Relaxed structures: Cd3Zn3Se5Te

Biaxial strain was applied to Cd3Zn3Se5Te in the (0001) plane. Positive strain is tensile. Indices refer to the conventional cell of the ordered crystal (P3m1). The atoms and the rest of the lattice relaxed, so that the only stress is the imposed one.

Cd3Zn3Se5Te (P3m1), relaxed in HSE06 (VASP):
{"group": "P3m1", "cell": {"a": 4.233, "c": 20.892}, "sites": [["Cd", "1b", "1/3", "2/3", 0.0094], ["Cd", "1b", "1/3", "2/3", 0.6637], ["Cd", "1c", "2/3", "1/3", 0.4895], ["Se", "1b", "1/3", "2/3", 0.1366], ["Se", "1b", "1/3", "2/3", 0.443], ["Se", "1c", "2/3", "1/3", 0.2902], ["Se", "1c", "2/3", "1/3", 0.6164], ["Se", "1c", "2/3", "1/3", 0.9626], ["Te", "1b", "1/3", "2/3", 0.7989], ["Zn", "1b", "1/3", "2/3", 0.3249], ["Zn", "1c", "2/3", "1/3", 0.1719], ["Zn", "1c", "2/3", "1/3", 0.8447]]}

Cd3Zn3Se5Te (P3m1), relaxed in PBEsol (Quantum ESPRESSO):
{"group": "P3m1", "cell": {"a": 4.184, "c": 20.709}, "sites": [["Cd", "1b", "1/3", "2/3", 0.0101], ["Cd", "1b", "1/3", "2/3", 0.6641], ["Cd", "1c", "2/3", "1/3", 0.4895], ["Se", "1b", "1/3", "2/3", 0.1371], ["Se", "1b", "1/3", "2/3", 0.4422], ["Se", "1c", "2/3", "1/3", 0.29], ["Se", "1c", "2/3", "1/3", 0.6161], ["Se", "1c", "2/3", "1/3", 0.9624], ["Te", "1b", "1/3", "2/3", 0.7991], ["Zn", "1b", "1/3", "2/3", 0.3243], ["Zn", "1c", "2/3", "1/3", 0.1717], ["Zn", "1c", "2/3", "1/3", 0.845]]}

Cd3Zn3Se5Te (P3m1), relaxed in LDA+U (VASP):
{"group": "P3m1", "cell": {"a": 4.125, "c": 20.457}, "sites": [["Cd", "1b", "1/3", "2/3", 0.0107], ["Cd", "1b", "1/3", "2/3", 0.6649], ["Cd", "1c", "2/3", "1/3", 0.4892], ["Se", "1b", "1/3", "2/3", 0.1379], ["Se", "1b", "1/3", "2/3", 0.4408], ["Se", "1c", "2/3", "1/3", 0.2897], ["Se", "1c", "2/3", "1/3", 0.6159], ["Se", "1c", "2/3", "1/3", 0.962], ["Te", "1b", "1/3", "2/3", 0.7998], ["Zn", "1b", "1/3", "2/3", 0.3236], ["Zn", "1c", "2/3", "1/3", 0.172], ["Zn", "1c", "2/3", "1/3", 0.8452]]}

Cd3Zn3Se5Te (P3m1), relaxed in MS-PBEl (VASP):
{"group": "P3m1", "cell": {"a": 4.237, "c": 20.997}, "sites": [["Cd", "1b", "1/3", "2/3", 0.0094], ["Cd", "1b", "1/3", "2/3", 0.6644], ["Cd", "1c", "2/3", "1/3", 0.4895], ["Se", "1b", "1/3", "2/3", 0.1364], ["Se", "1b", "1/3", "2/3", 0.4425], ["Se", "1c", "2/3", "1/3", 0.29], ["Se", "1c", "2/3", "1/3", 0.6161], ["Se", "1c", "2/3", "1/3", 0.9619], ["Te", "1b", "1/3", "2/3", 0.7991], ["Zn", "1b", "1/3", "2/3", 0.3253], ["Zn", "1c", "2/3", "1/3", 0.1722], ["Zn", "1c", "2/3", "1/3", 0.8448]]}

Cd3Zn3Se5Te (P3m1), -0.8% biaxial strain in the (0001) plane, relaxed in HSE06 (VASP):
{"group": "P3m1", "cell": {"a": 4.199, "c": 21.006}, "sites": [["Cd", "1b", "1/3", "2/3", 0.0099], ["Cd", "1b", "1/3", "2/3", 0.6643], ["Cd", "1c", "2/3", "1/3", 0.49], ["Se", "1b", "1/3", "2/3", 0.1363], ["Se", "1b", "1/3", "2/3", 0.4424], ["Se", "1c", "2/3", "1/3", 0.2898], ["Se", "1c", "2/3", "1/3", 0.616], ["Se", "1c", "2/3", "1/3", 0.9621], ["Te", "1b", "1/3", "2/3", 0.7986], ["Zn", "1b", "1/3", "2/3", 0.325], ["Zn", "1c", "2/3", "1/3", 0.1721], ["Zn", "1c", "2/3", "1/3", 0.845]]}

Cd3Zn3Se5Te (P3m1), -0.8% biaxial strain in the (0001) plane, relaxed in PBEsol (Quantum ESPRESSO):
{"group": "P3m1", "cell": {"a": 4.15, "c": 20.831}, "sites": [["Cd", "1b", "1/3", "2/3", 0.0107], ["Cd", "1b", "1/3", "2/3", 0.6648], ["Cd", "1c", "2/3", "1/3", 0.49], ["Se", "1b", "1/3", "2/3", 0.1368], ["Se", "1b", "1/3", "2/3", 0.4416], ["Se", "1c", "2/3", "1/3", 0.2896], ["Se", "1c", "2/3", "1/3", 0.6156], ["Se", "1c", "2/3", "1/3", 0.962], ["Te", "1b", "1/3", "2/3", 0.7987], ["Zn", "1b", "1/3", "2/3", 0.3245], ["Zn", "1c", "2/3", "1/3", 0.1721], ["Zn", "1c", "2/3", "1/3", 0.8455]]}

Cd3Zn3Se5Te (P3m1), -0.8% biaxial strain in the (0001) plane, relaxed in r2SCAN (VASP):
{"group": "P3m1", "cell": {"a": 4.181, "c": 20.987}, "sites": [["Cd", "1b", "1/3", "2/3", 0.0106], ["Cd", "1b", "1/3", "2/3", 0.6649], ["Cd", "1c", "2/3", "1/3", 0.4899], ["Se", "1b", "1/3", "2/3", 0.1368], ["Se", "1b", "1/3", "2/3", 0.4414], ["Se", "1c", "2/3", "1/3", 0.2895], ["Se", "1c", "2/3", "1/3", 0.6156], ["Se", "1c", "2/3", "1/3", 0.9617], ["Te", "1b", "1/3", "2/3", 0.799], ["Zn", "1b", "1/3", "2/3", 0.3247], ["Zn", "1c", "2/3", "1/3", 0.1723], ["Zn", "1c", "2/3", "1/3", 0.8453]]}

Cd3Zn3Se5Te (P3m1), -0.8% biaxial strain in the (0001) plane, relaxed in MS-PBEl (VASP):
{"group": "P3m1", "cell": {"a": 4.203, "c": 21.126}, "sites": [["Cd", "1b", "1/3", "2/3", 0.0099], ["Cd", "1b", "1/3", "2/3", 0.6651], ["Cd", "1c", "2/3", "1/3", 0.4899], ["Se", "1b", "1/3", "2/3", 0.1359], ["Se", "1b", "1/3", "2/3", 0.4419], ["Se", "1c", "2/3", "1/3", 0.2895], ["Se", "1c", "2/3", "1/3", 0.6156], ["Se", "1c", "2/3", "1/3", 0.9615], ["Te", "1b", "1/3", "2/3", 0.7988], ["Zn", "1b", "1/3", "2/3", 0.3256], ["Zn", "1c", "2/3", "1/3", 0.1724], ["Zn", "1c", "2/3", "1/3", 0.8456]]}

Cd3Zn3Se5Te (P3m1), +0.8% biaxial strain in the (0001) plane, relaxed in HSE06 (VASP):
{"group": "P3m1", "cell": {"a": 4.267, "c": 20.775}, "sites": [["Cd", "1b", "1/3", "2/3", 0.0088], ["Cd", "1b", "1/3", "2/3", 0.6631], ["Cd", "1c", "2/3", "1/3", 0.489], ["Se", "1b", "1/3", "2/3", 0.1369], ["Se", "1b", "1/3", "2/3", 0.4436], ["Se", "1c", "2/3", "1/3", 0.2906], ["Se", "1c", "2/3", "1/3", 0.6168], ["Se", "1c", "2/3", "1/3", 0.9631], ["Te", "1b", "1/3", "2/3", 0.7993], ["Zn", "1b", "1/3", "2/3", 0.3247], ["Zn", "1c", "2/3", "1/3", 0.1715], ["Zn", "1c", "2/3", "1/3", 0.8444]]}

Cd3Zn3Se5Te (P3m1), +0.8% biaxial strain in the (0001) plane, relaxed in PBEsol (Quantum ESPRESSO):
{"group": "P3m1", "cell": {"a": 4.217, "c": 20.588}, "sites": [["Cd", "1b", "1/3", "2/3", 0.0095], ["Cd", "1b", "1/3", "2/3", 0.6634], ["Cd", "1c", "2/3", "1/3", 0.489], ["Se", "1b", "1/3", "2/3", 0.1374], ["Se", "1b", "1/3", "2/3", 0.4428], ["Se", "1c", "2/3", "1/3", 0.2905], ["Se", "1c", "2/3", "1/3", 0.6165], ["Se", "1c", "2/3", "1/3", 0.9629], ["Te", "1b", "1/3", "2/3", 0.7994], ["Zn", "1b", "1/3", "2/3", 0.3241], ["Zn", "1c", "2/3", "1/3", 0.1714], ["Zn", "1c", "2/3", "1/3", 0.8446]]}

Cd3Zn3Se5Te (P3m1), +0.8% biaxial strain in the (0001) plane, relaxed in r2SCAN (VASP):
{"group": "P3m1", "cell": {"a": 4.248, "c": 20.751}, "sites": [["Cd", "1b", "1/3", "2/3", 0.0094], ["Cd", "1b", "1/3", "2/3", 0.6636], ["Cd", "1c", "2/3", "1/3", 0.4889], ["Se", "1b", "1/3", "2/3", 0.1374], ["Se", "1b", "1/3", "2/3", 0.4426], ["Se", "1c", "2/3", "1/3", 0.2904], ["Se", "1c", "2/3", "1/3", 0.6165], ["Se", "1c", "2/3", "1/3", 0.9626], ["Te", "1b", "1/3", "2/3", 0.7997], ["Zn", "1b", "1/3", "2/3", 0.3243], ["Zn", "1c", "2/3", "1/3", 0.1718], ["Zn", "1c", "2/3", "1/3", 0.8445]]}

Cd3Zn3Se5Te (P3m1), +1.6% biaxial strain in the (0001) plane, relaxed in HSE06 (VASP):
{"group": "P3m1", "cell": {"a": 4.301, "c": 20.658}, "sites": [["Cd", "1b", "1/3", "2/3", 0.0083], ["Cd", "1b", "1/3", "2/3", 0.6624], ["Cd", "1c", "2/3", "1/3", 0.4885], ["Se", "1b", "1/3", "2/3", 0.1372], ["Se", "1b", "1/3", "2/3", 0.4441], ["Se", "1c", "2/3", "1/3", 0.291], ["Se", "1c", "2/3", "1/3", 0.6172], ["Se", "1c", "2/3", "1/3", 0.9635], ["Te", "1b", "1/3", "2/3", 0.7996], ["Zn", "1b", "1/3", "2/3", 0.3245], ["Zn", "1c", "2/3", "1/3", 0.1712], ["Zn", "1c", "2/3", "1/3", 0.844]]}

Cd3Zn3Se5Te (P3m1), +1.6% biaxial strain in the (0001) plane, relaxed in PBEsol (Quantum ESPRESSO):
{"group": "P3m1", "cell": {"a": 4.251, "c": 20.469}, "sites": [["Cd", "1b", "1/3", "2/3", 0.0089], ["Cd", "1b", "1/3", "2/3", 0.6628], ["Cd", "1c", "2/3", "1/3", 0.4885], ["Se", "1b", "1/3", "2/3", 0.1377], ["Se", "1b", "1/3", "2/3", 0.4434], ["Se", "1c", "2/3", "1/3", 0.2909], ["Se", "1c", "2/3", "1/3", 0.617], ["Se", "1c", "2/3", "1/3", 0.9634], ["Te", "1b", "1/3", "2/3", 0.7998], ["Zn", "1b", "1/3", "2/3", 0.3239], ["Zn", "1c", "2/3", "1/3", 0.1711], ["Zn", "1c", "2/3", "1/3", 0.8442]]}

Cd3Zn3Se5Te (P3m1), +1.6% biaxial strain in the (0001) plane, relaxed in r2SCAN (VASP):
{"group": "P3m1", "cell": {"a": 4.282, "c": 20.639}, "sites": [["Cd", "1b", "1/3", "2/3", 0.0088], ["Cd", "1b", "1/3", "2/3", 0.6629], ["Cd", "1c", "2/3", "1/3", 0.4884], ["Se", "1b", "1/3", "2/3", 0.1377], ["Se", "1b", "1/3", "2/3", 0.4433], ["Se", "1c", "2/3", "1/3", 0.2909], ["Se", "1c", "2/3", "1/3", 0.6168], ["Se", "1c", "2/3", "1/3", 0.963], ["Te", "1b", "1/3", "2/3", 0.7999], ["Zn", "1b", "1/3", "2/3", 0.3243], ["Zn", "1c", "2/3", "1/3", 0.1717], ["Zn", "1c", "2/3", "1/3", 0.8441]]}

Cd3Zn3Se5Te (P3m1), +1.6% biaxial strain in the (0001) plane, relaxed in LDA+U (VASP):
{"group": "P3m1", "cell": {"a": 4.191, "c": 20.217}, "sites": [["Cd", "1b", "1/3", "2/3", 0.0095], ["Cd", "1b", "1/3", "2/3", 0.6635], ["Cd", "1c", "2/3", "1/3", 0.4881], ["Se", "1b", "1/3", "2/3", 0.1386], ["Se", "1b", "1/3", "2/3", 0.4421], ["Se", "1c", "2/3", "1/3", 0.2907], ["Se", "1c", "2/3", "1/3", 0.6167], ["Se", "1c", "2/3", "1/3", 0.9629], ["Te", "1b", "1/3", "2/3", 0.8004], ["Zn", "1b", "1/3", "2/3", 0.3233], ["Zn", "1c", "2/3", "1/3", 0.1715], ["Zn", "1c", "2/3", "1/3", 0.8443]]}

Cd3Zn3Se5Te (P3m1), +1.6% biaxial strain in the (0001) plane, relaxed in MS-PBEl (VASP):
{"group": "P3m1", "cell": {"a": 4.304, "c": 20.748}, "sites": [["Cd", "1b", "1/3", "2/3", 0.0079], ["Cd", "1b", "1/3", "2/3", 0.6637], ["Cd", "1c", "2/3", "1/3", 0.4895], ["Se", "1b", "1/3", "2/3", 0.1367], ["Se", "1b", "1/3", "2/3", 0.4444], ["Se", "1c", "2/3", "1/3", 0.2905], ["Se", "1c", "2/3", "1/3", 0.6178], ["Se", "1c", "2/3", "1/3", 0.9623], ["Te", "1b", "1/3", "2/3", 0.7999], ["Zn", "1b", "1/3", "2/3", 0.3253], ["Zn", "1c", "2/3", "1/3", 0.1705], ["Zn", "1c", "2/3", "1/3", 0.8431]]}

Cd3Zn3Se5Te (P3m1), +1.6% biaxial strain in the (0001) plane, other dimensions held, relaxed in HSE06 (VASP):
{"group": "P3m1", "cell": {"a": 4.301, "c": 20.892}, "sites": [["Cd", "1b", "1/3", "2/3", 0.0085], ["Cd", "1b", "1/3", "2/3", 0.6628], ["Cd", "1c", "2/3", "1/3", 0.4889], ["Se", "1b", "1/3", "2/3", 0.1367], ["Se", "1b", "1/3", "2/3", 0.4439], ["Se", "1c", "2/3", "1/3", 0.2907], ["Se", "1c", "2/3", "1/3", 0.6169], ["Se", "1c", "2/3", "1/3", 0.963], ["Te", "1b", "1/3", "2/3", 0.7993], ["Zn", "1b", "1/3", "2/3", 0.325], ["Zn", "1c", "2/3", "1/3", 0.1717], ["Zn", "1c", "2/3", "1/3", 0.8443]]}

Cd3Zn3Se5Te (P3m1), +1.6% biaxial strain in the (0001) plane, other dimensions held, relaxed in PBEsol (Quantum ESPRESSO):
{"group": "P3m1", "cell": {"a": 4.251, "c": 20.709}, "sites": [["Cd", "1b", "1/3", "2/3", 0.0091], ["Cd", "1b", "1/3", "2/3", 0.6632], ["Cd", "1c", "2/3", "1/3", 0.489], ["Se", "1b", "1/3", "2/3", 0.1372], ["Se", "1b", "1/3", "2/3", 0.4432], ["Se", "1c", "2/3", "1/3", 0.2906], ["Se", "1c", "2/3", "1/3", 0.6167], ["Se", "1c", "2/3", "1/3", 0.9629], ["Te", "1b", "1/3", "2/3", 0.7995], ["Zn", "1b", "1/3", "2/3", 0.3245], ["Zn", "1c", "2/3", "1/3", 0.1716], ["Zn", "1c", "2/3", "1/3", 0.8445]]}

Cd3Zn3Se5Te (P3m1), +1.6% biaxial strain in the (0001) plane, other dimensions held, relaxed in r2SCAN (VASP):
{"group": "P3m1", "cell": {"a": 4.282, "c": 20.875}, "sites": [["Cd", "1b", "1/3", "2/3", 0.0091], ["Cd", "1b", "1/3", "2/3", 0.6634], ["Cd", "1c", "2/3", "1/3", 0.4887], ["Se", "1b", "1/3", "2/3", 0.1372], ["Se", "1b", "1/3", "2/3", 0.4428], ["Se", "1c", "2/3", "1/3", 0.2904], ["Se", "1c", "2/3", "1/3", 0.6165], ["Se", "1c", "2/3", "1/3", 0.9627], ["Te", "1b", "1/3", "2/3", 0.7998], ["Zn", "1b", "1/3", "2/3", 0.3246], ["Zn", "1c", "2/3", "1/3", 0.1719], ["Zn", "1c", "2/3", "1/3", 0.8446]]}

Cd3Zn3Se5Te (P3m1), +1.6% biaxial strain in the (0001) plane, other dimensions held, relaxed in MS-PBEl (VASP):
{"group": "P3m1", "cell": {"a": 4.304, "c": 21.003}, "sites": [["Cd", "1b", "1/3", "2/3", 0.0084], ["Cd", "1b", "1/3", "2/3", 0.6633], ["Cd", "1c", "2/3", "1/3", 0.4893], ["Se", "1b", "1/3", "2/3", 0.1368], ["Se", "1b", "1/3", "2/3", 0.4439], ["Se", "1c", "2/3", "1/3", 0.2912], ["Se", "1c", "2/3", "1/3", 0.6167], ["Se", "1c", "2/3", "1/3", 0.9615], ["Te", "1b", "1/3", "2/3", 0.7988], ["Zn", "1b", "1/3", "2/3", 0.3261], ["Zn", "1c", "2/3", "1/3", 0.1727], ["Zn", "1c", "2/3", "1/3", 0.8429]]}
